Relaxed structures: Si3C2Ge

In Si3C2Ge, every Si atom was replaced by Sn or Pb. Each began in the structure of Si3C2Ge, and the atoms and the lattice relaxed within its symmetry.

Sn3C2Ge (I-4m2), relaxed in LDA (CP2K):
{"group": "I-4m2", "cell": {"a": 3.744, "c": 15.971}, "sites": [["C", "4e", 0, 0, 0.1776], ["Ge", "2b", 0, 0, 0.5], ["Sn", "2d", 0, 0.5, 0.75], ["Sn", "4f", 0, 0.5, 0.1025]]}

Pb3C2Ge (I-4m2), relaxed in LDA (CP2K):
{"group": "I-4m2", "cell": {"a": 3.862, "c": 16.686}, "sites": [["C", "4e", 0, 0, 0.1767], ["Ge", "2b", 0, 0, 0.5], ["Pb", "2d", 0, 0.5, 0.75], ["Pb", "4f", 0, 0.5, 0.102]]}
